Orthorhombic Hf2CuGa from first principles

Hf2CuGa was built from Hf2ZnGa (Amm2) by replacing Zn by Cu.

How was it computed?
We optimised the atoms and lattice with plane-wave r2SCAN, keeping the symmetry. For comparison we relaxed it with PBEsol.

Computing times, on virtual CPUs of a shared Intel Xeon server
Method | k-points | One run
r2SCAN | 9×11×11 | 4.2 min on 1 CPU
PBEsol | 9×11×11 | 2 min on 1 CPU
r2SCAN+SOC | 9×11×11 | 3.9 min on 2 CPUs
HSE06 | 7×9×9 | 2.1 min on 6 CPUs
HISS | 7×9×9 | 2.2 min on 6 CPUs
One run is the wall time to compute the 4-atom cell from scratch, at fixed geometry with those k-points, plus any analysis of its bands, orbitals and charges, which differs between methods.

A machine-learned potential finds that this structure, once disturbed, distorts and gains at least 11 meV per atom. The plasma energy is the unscreened one, from the bands' slopes on the Fermi surface, which was sampled on a fine grid of its own, and not on the k-mesh. It is not the plasmon's energy, which is shifted by transitions between bands. Among metals that have been measured, Drude fits to optical data mostly come within 10% of such values for simple and noble metals. They are up to about 40% lower for transition metals and their compounds, and lower still for strongly correlated ones. The mean over directions is a root mean square. Spin-orbit coupling can matter with Hf: in tests on metals with 5d elements, it lowered the plasma energy by 5% typically and 17% at most. The product ρλ of resistivity and mean free path follows from the Fermi surface alone, which was sampled on a fine grid of its own, and not on the k-mesh. It assumes one mean free path λ for all electrons, and gives neither ρ nor λ by itself. The smaller it is, the less resistivity a thin film's or wire's surfaces add. As a guide to real films it is rough: among metals that have been measured, fits to resistivity against thickness match it for some, and are larger for most, at times tenfold. The mean over directions is a harmonic one. Spin-orbit coupling can matter with Hf: in tests on W and Pt, it raised ρλ by 10 to 25%.

What does the calculation predict?
Method | Formation energy (eV/atom) | Volume per atom (Å³) | Drude plasma energy (mean over directions), in eV | Resistivity times mean free path, ρλ (mean over directions), in 10⁻¹⁶ Ω m²
r2SCAN | −0.354 | 17.67 | 4.42 | 11.1
PBEsol | −0.335 | 17.32 | 4.42 | 10.1

It has no band gap in r2SCAN, and the states at the Fermi level are mainly Hf d. It has none in HSE06 or HISS either.

What is known of its stability?
At 0 K, PBEsol finds no imaginary vibration at the zone centre, though the machine-learned potential PET-OMat-S finds it unstable, with imaginary vibration in a supercell of 64 atoms (down to 49i cm⁻¹).

Where are the atoms?
The crystal is orthorhombic (Amm2). Its primitive cell in fractional coordinates:
a, b, c = 4.013, 5.489, 5.489 Å; α, β, γ = 35.78°, 90°, 90°
Cu 0 0.2621 0.2621
Ga 0.5 0.4034 0.4034
Hf 0 0.9917 0.9917
Hf 0.5 0.6769 0.6769